Relaxed structures: TiGeSi

Films of TiGeSi with (100) faces were cut to different thicknesses. Each has the bulk's composition, and bare surfaces. Indices refer to the conventional cell of the ordered crystal (Fdd2). The in-plane lattice was held at the bulk's, and all atoms relaxed.

The (100) surface of TiGeSi (Fdd2), 4.9 Å film, relaxed in PBE (GPAW):
12
Lattice="6.0714 -0.0014 0 -0.1643 6.0692 0 0 0 16.7023" pbc="T T F"
Ge 0.007 0.371 6.703
Ge 3.043 0.37 6.702
Si 2.946 2.659 6.996
Si 5.982 2.658 6.997
Ti 1.395 4.555 7.716
Ti 4.431 4.555 7.716
Ti 1.477 1.521 8.986
Ti 4.513 1.52 8.986
Si 2.863 5.694 9.706
Si 5.899 5.693 9.706
Ge -0.075 3.405 9.999
Ge 2.961 3.405 10
